Orthorhombic MgCd3S2Se2 from first principles

The starting structure is that of CdSe (F-43m), with 1/2 of the Se replaced by S and 1/4 of the Cd replaced by Mg in one ordered arrangement.

How was it computed?
r2SCAN: meta-GGA DFT (our DFT code), gave the structure
HSE06: hybrid DFT (VASP), at the r2SCAN geometry

Computing times, on virtual CPUs of a shared AMD EPYC server
Method | k-points | One run
r2SCAN (our DFT code) | 5×5×5 | 96 s on 1 CPU
mTASK (VASP) | 5×5×5 | not given
r2SCAN+D3(BJ) (our DFT code) | 5×5×5 | 41 s on 1 CPU
B3PW91 (VASP) | 3×3×3 | not given
HSE06 (VASP) | 3×3×3 | not given
One run is the wall time to compute the 8-atom cell from scratch, at fixed geometry with those k-points, plus any analysis of its bands, orbitals and charges, which differs between methods.

The formation energy's elemental references include the S8 molecule. For the thermal conductivity, force constants were fitted to randomly displaced supercells, with k-meshes of their own, for the phonons' Boltzmann equation with three-phonon, four-phonon and isotope scattering. The crystal is perfect, ordered and at its 0 K volume, and conduction and scattering by electrons are left out. With r2SCAN or PBEsol, half of about 90 measured crystals came within a fifth and nine in ten within a factor of 2, not counting the softest and most anharmonic, for which no value is given. A random alloy can conduct several times less than an ordered one, and tens of times less if its masses differ widely. A learned potential lacks long-range dipole forces, and is typically 10 to 25% from DFT.

Where are the atoms?
The crystal is orthorhombic (Fmm2). Its primitive cell in extended XYZ format, in Å:
8
Lattice="0 4.2156 5.9466 4.206 0 5.9466 4.206 4.2156 0" pbc="T T T"
Mg 4.206 4.216 8.826
S 2.154 4.216 7.469
S 6.258 4.216 7.469
Se 4.206 2.046 4.425
Se 4.206 6.385 4.425
Cd 6.309 6.323 6.019
Cd 2.103 2.108 0.072
Cd 4.206 4.216 2.921

What is known of its stability?
At 0 K, r2SCAN finds no imaginary vibration at the zone centre.

What does the calculation predict?
Property | Method and value
Band gap (eV) | r2SCAN gives 1.75, HSE06 gives 2.24
Formation energy (eV/atom) | r2SCAN gives −0.981
Volume per atom (Å³) | r2SCAN gives 26.36
Mean lattice thermal conductivity at 300 K (W/(m K)) | r2SCAN gives 5.72

In r2SCAN the gap is direct; the valence edge is mainly Se p and S p. mTASK in the program VASP disagrees on the band gap, giving 3.17 eV. LDA in the program Quantum ESPRESSO disagrees on the band gap, giving 0.98 eV.